Relaxed structures from a DFT study of Se on Si's site in Si (Fd-3m)

They can include metastable forms, forms that only their symmetry keeps from distorting, and reference structures, such as a clean host or a free molecule. Many lattices were held, and may come from another functional.

A supercell with the defect (1 Se and 63 Si atoms, charge +2), relaxed in r2SCAN:
64
Lattice="0 0 10.8796 0 -10.8796 0 10.8796 0 0" pbc="T T T"
Si 8.822 -7.463 0.649
Si 3.417 -2.058 0.649
Se 0.68 -10.2 0.68
Si 6.12 -10.2 0.68
Si 3.418 -7.462 0.711
Si 0.68 -4.761 0.68
Si 6.12 -4.76 0.68
Si 8.822 -2.058 0.711
Si 4.776 -8.84 2.04
Si 2.04 -6.104 2.04
Si 10.199 -3.417 2.04
Si 7.463 -0.681 2.04
Si 10.113 -8.753 2.127
Si 7.477 -6.117 2.051
Si 4.763 -3.404 2.051
Si 2.127 -0.768 2.127
Si 3.417 -10.169 3.417
Si 8.822 -10.232 3.417
Si 0.711 -7.463 3.417
Si 6.119 -7.475 3.404
Si 3.405 -4.761 3.404
Si 8.835 -4.76 3.404
Si 0.648 -2.058 3.417
Si 6.12 -2.045 3.404
Si 2.04 -8.84 4.776
Si 7.476 -8.829 4.763
Si 4.763 -6.118 4.762
Si 10.188 -6.117 4.763
Si 2.051 -3.404 4.763
Si 7.477 -3.403 4.762
Si 4.763 -0.692 4.763
Si 10.199 -0.681 4.776
Si 0.68 -10.2 6.119
Si 6.12 -10.2 6.119
Si 3.405 -7.475 6.119
Si 8.835 -7.475 6.12
Si 0.68 -4.76 6.119
Si 6.12 -4.76 6.12
Si 3.404 -2.045 6.12
Si 8.835 -2.045 6.119
Si 4.763 -8.829 7.476
Si 10.199 -8.84 7.463
Si 2.051 -6.117 7.476
Si 7.477 -6.118 7.477
Si 4.762 -3.403 7.477
Si 10.188 -3.404 7.476
Si 2.04 -0.681 7.463
Si 7.476 -0.692 7.476
Si 3.417 -10.231 8.822
Si 8.822 -10.169 8.822
Si 0.649 -7.463 8.822
Si 6.12 -7.476 8.835
Si 3.405 -4.76 8.835
Si 8.835 -4.761 8.835
Si 0.711 -2.058 8.822
Si 6.119 -2.045 8.835
Si 2.128 -8.753 10.112
Si 10.112 -0.768 10.112
Si 7.463 -8.84 10.199
Si 4.763 -6.117 10.188
Si 10.199 -6.104 10.199
Si 2.04 -3.417 10.199
Si 7.476 -3.404 10.188
Si 4.776 -0.681 10.199

A supercell with the defect (1 Se and 215 Si atoms, charge +2), relaxed in r2SCAN:
216
Lattice="0 0 16.3194 0 -16.3194 0 16.3194 0 0" pbc="T T T"
Si 14.259 -12.899 0.649
Si 3.42 -2.061 0.644
Se 0.676 -15.635 0.685
Si 6.136 -15.64 0.679
Si 11.543 -15.639 0.68
Si 3.418 -12.901 0.711
Si 8.839 -12.916 0.68
Si 0.68 -10.183 0.68
Si 6.121 -10.199 0.684
Si 11.557 -10.197 0.676
Si 3.403 -7.48 0.679
Si 8.84 -7.48 0.679
Si 14.276 -7.479 0.68
Si 0.681 -4.776 0.679
Si 6.122 -4.762 0.674
Si 11.559 -4.761 0.684
Si 14.261 -2.058 0.711
Si 8.84 -2.043 0.679
Si 4.782 -14.28 2.04
Si 10.192 -14.276 2.043
Si 7.482 -11.557 2.041
Si 2.039 -11.536 2.04
Si 4.762 -8.837 2.04
Si 10.198 -8.838 2.043
Si 15.636 -8.832 2.043
Si 2.042 -6.126 2.042
Si 7.479 -6.119 2.043
Si 12.917 -6.122 2.041
Si 10.197 -3.402 2.04
Si 15.64 -3.423 2.04
Si 7.486 -0.682 2.042
Si 12.896 -0.679 2.04
Si 15.546 -14.186 2.134
Si 12.911 -11.551 2.054
Si 4.766 -3.405 2.052
Si 2.13 -0.77 2.126
Si 14.259 -15.67 3.421
Si 3.418 -15.608 3.418
Si 8.839 -15.639 3.403
Si 0.711 -12.899 3.421
Si 6.127 -12.913 3.407
Si 11.551 -12.918 3.401
Si 3.407 -10.192 3.407
Si 8.839 -10.197 3.401
Si 14.278 -10.191 3.401
Si 0.68 -7.479 3.403
Si 6.122 -7.48 3.401
Si 11.557 -7.479 3.401
Si 3.4 -4.767 3.4
Si 8.84 -4.762 3.401
Si 14.273 -4.767 3.407
Si 0.649 -2.058 3.418
Si 6.127 -2.041 3.4
Si 11.552 -2.047 3.407
Si 2.039 -14.279 4.783
Si 7.482 -14.279 4.763
Si 12.911 -14.265 4.768
Si 4.762 -11.557 4.763
Si 10.196 -11.555 4.764
Si 15.625 -11.551 4.768
Si 2.04 -8.837 4.762
Si 7.48 -8.838 4.762
Si 12.915 -8.836 4.764
Si 4.762 -6.122 4.763
Si 10.198 -6.12 4.762
Si 15.639 -6.122 4.763
Si 2.051 -3.405 4.765
Si 7.482 -3.402 4.763
Si 12.917 -3.402 4.763
Si 4.765 -0.692 4.765
Si 10.197 -0.68 4.762
Si 15.639 -0.679 4.783
Si 0.68 -15.639 6.136
Si 6.121 -15.636 6.121
Si 11.557 -15.643 6.122
Si 3.407 -12.912 6.127
Si 8.839 -12.918 6.122
Si 14.278 -12.918 6.128
Si 0.684 -10.197 6.122
Si 6.122 -10.197 6.122
Si 11.558 -10.198 6.122
Si 3.401 -7.48 6.121
Si 8.84 -7.48 6.121
Si 14.278 -7.479 6.122
Si 0.676 -4.761 6.121
Si 6.121 -4.761 6.12
Si 11.557 -4.762 6.122
Si 3.4 -2.041 6.125
Si 8.84 -2.041 6.121
Si 14.272 -2.047 6.127
Si 4.762 -14.279 7.482
Si 10.198 -14.276 7.481
Si 15.636 -14.276 7.487
Si 2.04 -11.557 7.483
Si 7.48 -11.557 7.481
Si 12.915 -11.555 7.484
Si 4.761 -8.838 7.481
Si 10.198 -8.838 7.482
Si 15.636 -8.838 7.481
Si 2.041 -6.119 7.479
Si 7.48 -6.12 7.481
Si 12.917 -6.12 7.481
Si 4.762 -3.403 7.481
Si 10.198 -3.401 7.481
Si 15.639 -3.402 7.482
Si 2.042 -0.682 7.486
Si 7.479 -0.681 7.479
Si 12.917 -0.68 7.483
Si 3.403 -15.64 8.839
Si 8.84 -15.641 8.84
Si 14.276 -15.64 8.84
Si 0.68 -12.916 8.84
Si 6.122 -12.919 8.839
Si 11.557 -12.918 8.84
Si 3.401 -10.198 8.84
Si 8.84 -10.199 8.84
Si 14.278 -10.197 8.84
Si 0.681 -7.48 8.84
Si 6.122 -7.481 8.839
Si 11.559 -7.48 8.84
Si 3.402 -4.763 8.838
Si 8.84 -4.762 8.839
Si 14.279 -4.762 8.839
Si 0.681 -2.043 8.839
Si 6.123 -2.042 8.838
Si 11.558 -2.041 8.84
Si 2.042 -14.277 10.193
Si 7.479 -14.277 10.2
Si 12.917 -14.279 10.198
Si 4.762 -11.557 10.198
Si 10.198 -11.557 10.2
Si 15.639 -11.557 10.198
Si 2.041 -8.84 10.2
Si 7.48 -8.839 10.199
Si 12.917 -8.838 10.2
Si 4.761 -6.121 10.198
Si 10.199 -6.12 10.199
Si 15.637 -6.119 10.2
Si 2.041 -3.403 10.196
Si 7.481 -3.401 10.198
Si 12.917 -3.402 10.198
Si 4.763 -0.681 10.196
Si 10.2 -0.681 10.2
Si 15.637 -0.682 10.193
Si 0.681 -15.64 11.543
Si 3.41 -2.05 11.549
Si 6.122 -15.645 11.558
Si 11.559 -15.636 11.559
Si 3.401 -12.92 11.553
Si 8.84 -12.919 11.558
Si 14.273 -12.913 11.552
Si 0.676 -10.199 11.559
Si 6.121 -10.199 11.558
Si 11.557 -10.197 11.558
Si 3.402 -7.481 11.556
Si 8.841 -7.481 11.558
Si 14.279 -7.48 11.558
Si 0.686 -4.762 11.558
Si 6.124 -4.764 11.555
Si 11.559 -4.761 11.558
Si 8.841 -2.042 11.556
Si 14.28 -2.041 11.552
Si 4.766 -14.267 12.914
Si 10.197 -14.279 12.918
Si 15.64 -14.28 12.897
Si 2.052 -11.554 12.914
Si 7.482 -11.557 12.917
Si 12.917 -11.557 12.917
Si 4.762 -8.838 12.917
Si 10.198 -8.838 12.919
Si 15.639 -8.837 12.918
Si 2.041 -6.124 12.916
Si 7.481 -6.121 12.918
Si 12.917 -6.122 12.917
Si 4.764 -3.404 12.915
Si 10.198 -3.403 12.917
Si 15.627 -3.406 12.914
Si 2.042 -0.682 12.893
Si 7.484 -0.681 12.916
Si 12.914 -0.692 12.914
Si 3.42 -15.675 14.259
Si 8.84 -15.64 14.276
Si 14.261 -15.608 14.261
Si 0.649 -12.901 14.261
Si 6.127 -12.92 14.279
Si 11.552 -12.913 14.273
Si 3.401 -10.194 14.279
Si 8.84 -10.198 14.278
Si 14.273 -10.192 14.273
Si 0.681 -7.48 14.276
Si 6.123 -7.481 14.277
Si 11.558 -7.48 14.278
Si 3.409 -4.77 14.27
Si 8.841 -4.763 14.277
Si 14.28 -4.767 14.279
Si 0.716 -2.061 14.259
Si 6.13 -2.05 14.27
Si 11.554 -2.041 14.279
Si 2.13 -14.194 15.549
Si 15.554 -0.77 15.549
Si 7.486 -14.277 15.637
Si 12.896 -14.28 15.641
Si 4.765 -11.554 15.628
Si 10.197 -11.557 15.64
Si 15.64 -11.536 15.641
Si 2.042 -8.833 15.637
Si 7.479 -8.84 15.638
Si 12.917 -8.837 15.64
Si 4.763 -6.124 15.639
Si 10.2 -6.119 15.638
Si 15.637 -6.126 15.637
Si 2.042 -3.426 15.638
Si 7.484 -3.403 15.639
Si 12.914 -3.405 15.628
Si 4.786 -0.682 15.638
Si 10.193 -0.682 15.637

A supercell with the defect (1 Se and 63 Si atoms, charge +2), relaxed in HSE06 with r2SCAN's correction to the forces for the k-mesh:
64
Lattice="0 0 10.8634 0 -10.8634 0 10.8634 0 0" pbc="T T T"
Si 8.811 -7.453 0.646
Si 3.413 -2.055 0.647
Se 0.682 -10.188 0.675
Si 6.112 -10.185 0.678
Si 3.414 -7.452 0.711
Si 0.68 -4.754 0.678
Si 6.112 -4.754 0.678
Si 8.809 -2.056 0.711
Si 4.769 -8.825 2.039
Si 2.037 -6.092 2.039
Si 7.466 -6.108 2.048
Si 4.755 -3.397 2.048
Si 10.183 -3.411 2.039
Si 7.45 -0.679 2.039
Si 10.102 -8.744 2.12
Si 2.119 -0.761 2.123
Si 3.413 -10.152 3.412
Si 8.811 -10.218 3.41
Si 0.713 -7.453 3.41
Si 6.112 -7.465 3.399
Si 3.401 -4.754 3.399
Si 8.823 -4.754 3.399
Si 0.647 -2.056 3.412
Si 6.112 -2.043 3.399
Si 2.037 -8.824 4.771
Si 7.466 -8.815 4.756
Si 4.755 -6.107 4.756
Si 10.173 -6.108 4.756
Si 2.047 -3.396 4.757
Si 7.465 -3.397 4.756
Si 4.754 -0.689 4.757
Si 10.182 -0.679 4.771
Si 0.68 -10.185 6.109
Si 6.112 -10.185 6.109
Si 3.401 -7.464 6.11
Si 8.823 -7.465 6.109
Si 0.679 -4.754 6.109
Si 6.112 -4.754 6.11
Si 3.4 -2.042 6.111
Si 8.822 -2.043 6.11
Si 4.755 -8.815 7.467
Si 10.183 -8.825 7.452
Si 2.047 -6.106 7.467
Si 7.465 -6.107 7.467
Si 4.754 -3.396 7.467
Si 10.173 -3.397 7.466
Si 2.036 -0.678 7.454
Si 7.464 -0.689 7.467
Si 3.413 -10.217 8.808
Si 8.81 -10.153 8.808
Si 0.647 -7.452 8.808
Si 6.112 -7.465 8.821
Si 3.4 -4.753 8.821
Si 8.822 -4.754 8.82
Si 0.711 -2.055 8.808
Si 6.111 -2.042 8.821
Si 2.12 -8.741 10.102
Si 10.098 -0.762 10.102
Si 7.45 -8.825 10.185
Si 4.754 -6.106 10.175
Si 10.183 -6.093 10.185
Si 2.036 -3.41 10.185
Si 7.464 -3.397 10.175
Si 4.768 -0.678 10.185

A supercell with the defect (1 Se and 63 Si atoms, charge +2), relaxed in PBEsol with r2SCAN's correction to the forces for the k-mesh:
64
Lattice="0 0 10.8716 0 -10.8716 0 10.8716 0 0" pbc="T T T"
Si 8.816 -7.457 0.646
Si 3.416 -2.057 0.645
Se 0.679 -10.192 0.679
Si 6.116 -10.193 0.679
Si 3.416 -7.457 0.712
Si 0.68 -4.757 0.679
Si 6.116 -4.757 0.678
Si 8.816 -2.057 0.712
Si 4.773 -8.831 2.04
Si 2.038 -6.096 2.04
Si 10.19 -3.414 2.04
Si 7.455 -0.679 2.04
Si 10.105 -8.747 2.125
Si 7.47 -6.111 2.051
Si 4.758 -3.399 2.05
Si 2.123 -0.764 2.125
Si 3.416 -10.16 3.414
Si 8.816 -10.226 3.414
Si 0.714 -7.457 3.414
Si 6.116 -7.47 3.402
Si 3.403 -4.757 3.402
Si 8.829 -4.757 3.402
Si 0.647 -2.057 3.414
Si 6.117 -2.044 3.401
Si 2.038 -8.832 4.775
Si 7.47 -8.821 4.76
Si 4.758 -6.111 4.76
Si 10.18 -6.112 4.76
Si 2.049 -3.399 4.759
Si 7.471 -3.399 4.76
Si 4.758 -0.69 4.759
Si 10.191 -0.679 4.775
Si 0.68 -10.193 6.114
Si 6.116 -10.194 6.114
Si 3.403 -7.47 6.114
Si 8.829 -7.47 6.115
Si 0.681 -4.757 6.114
Si 6.116 -4.757 6.114
Si 3.404 -2.045 6.114
Si 8.829 -2.044 6.114
Si 4.758 -8.821 7.473
Si 10.191 -8.832 7.458
Si 2.049 -6.112 7.473
Si 7.471 -6.112 7.472
Si 4.758 -3.399 7.472
Si 10.18 -3.399 7.473
Si 2.038 -0.68 7.457
Si 7.471 -0.69 7.472
Si 3.416 -10.226 8.815
Si 8.816 -10.16 8.815
Si 0.648 -7.457 8.815
Si 6.117 -7.47 8.827
Si 3.404 -4.757 8.827
Si 8.829 -4.758 8.827
Si 0.714 -2.057 8.814
Si 6.116 -2.045 8.827
Si 2.124 -8.746 10.107
Si 10.105 -0.765 10.107
Si 7.456 -8.832 10.193
Si 4.758 -6.112 10.181
Si 10.191 -6.097 10.193
Si 2.038 -3.415 10.192
Si 7.471 -3.399 10.181
Si 4.773 -0.68 10.192
